Relaxed structures: Ti3V2Mn3

In Ti3V2Mn3, every Mn atom was replaced by Cr, Co or Hf. Each began in the structure of Ti3V2Mn3, and the atoms and the lattice relaxed within its symmetry.

Ti3V2Mn3 (Immm), relaxed in PBEsol (VASP):
{"group": "Immm", "cell": {"a": 2.934, "b": 4.238, "c": 16.5}, "sites": [["Mn", "2c", 0, 0, 0.5], ["Mn", "4j", 0, 0.5, 0.3704], ["Ti", "2a", 0, 0, 0], ["Ti", "4j", 0, 0.5, 0.1211], ["V", "4i", 0, 0, 0.2402]]}

Ti3V2Cr3 (Immm), relaxed in PBEsol (VASP):
{"group": "Immm", "cell": {"a": 2.987, "b": 4.387, "c": 16.345}, "sites": [["Cr", "2c", 0, 0, 0.5], ["Cr", "4j", 0, 0.5, 0.3662], ["Ti", "2a", 0, 0, 0], ["Ti", "4j", 0, 0.5, 0.1219], ["V", "4i", 0, 0, 0.2414]]}

Ti3V2Co3 (Immm), spin-polarized, relaxed in PBEsol (VASP):
{"group": "Immm", "cell": {"a": 2.928, "b": 4.084, "c": 17.053}, "sites": [["Co", "2c", 0, 0, 0.5], ["Co", "4j", 0, 0.5, 0.3719], ["Ti", "2a", 0, 0, 0], ["Ti", "4j", 0, 0.5, 0.1226], ["V", "4i", 0, 0, 0.2462]]}

Ti3V2Hf3 (Immm), unstable to distortion according to a learned potential, relaxed in PBEsol (VASP):
{"group": "Immm", "cell": {"a": 3.247, "b": 4.6, "c": 18.562}, "sites": [["Hf", "2c", 0, 0, 0.5], ["Hf", "4j", 0, 0.5, 0.3686], ["Ti", "2a", 0, 0, 0], ["Ti", "4j", 0, 0.5, 0.1436], ["V", "4i", 0, 0, 0.249]]}
